Relaxed structures: Ta6CN2

In Ta6CN2, every Ta atom was replaced by V, Nb or Ru. Each began in the structure of Ta6CN2, and the atoms and the lattice relaxed within its symmetry.

V6CN2 (P312), relaxed in PBEsol (GPAW):
{"group": "P312", "cell": {"a": 4.902, "c": 4.494}, "sites": [["C", "1b", 0, 0, 0.5], ["N", "1c", "1/3", "2/3", 0], ["N", "1f", "2/3", "1/3", 0.5], ["V", "6l", 0.3365, 0.0058, 0.7551]]}

V6CN2 (P312), relaxed in LDA (VASP):
{"group": "P312", "cell": {"a": 4.863, "c": 4.453}, "sites": [["C", "1b", 0, 0, 0.5], ["N", "1c", "1/3", "2/3", 0], ["N", "1f", "2/3", "1/3", 0.5], ["V", "6l", 0.3369, 0.0062, 0.7554]]}

Nb6CN2 (P312), relaxed in LDA (VASP):
{"group": "P312", "cell": {"a": 5.306, "c": 4.928}, "sites": [["C", "1b", 0, 0, 0.5], ["N", "1c", "1/3", "2/3", 0], ["N", "1f", "2/3", "1/3", 0.5], ["Nb", "6l", 0.3352, 0.0032, 0.7525]]}

Ru6CN2 (P312), relaxed in LDA (VASP):
{"group": "P312", "cell": {"a": 4.832, "c": 4.894}, "sites": [["C", "1b", 0, 0, 0.5], ["N", "1c", "1/3", "2/3", 0], ["N", "1f", "2/3", "1/3", 0.5], ["Ru", "6l", 0.3333, 0.0071, 0.7583]]}

Ru6CN2 (P312), held on the lattice of Ta6CN2, relaxed in PBEsol (GPAW):
{"group": "P312", "cell": {"a": 5.299, "c": 4.908}, "sites": [["C", "1b", 0, 0, 0.5], ["N", "1c", "1/3", "2/3", 0], ["N", "1f", "2/3", "1/3", 0.5], ["Ru", "6l", 0.3318, 0.0051, 0.7486]]}

Ru6CN2 (P312), held on the lattice of Ta6CN2, relaxed in LDA (VASP):
{"group": "P312", "cell": {"a": 5.272, "c": 4.884}, "sites": [["C", "1b", 0, 0, 0.5], ["N", "1c", "1/3", "2/3", 0], ["N", "1f", "2/3", "1/3", 0.5], ["Ru", "6l", 0.3324, 0.0048, 0.749]]}
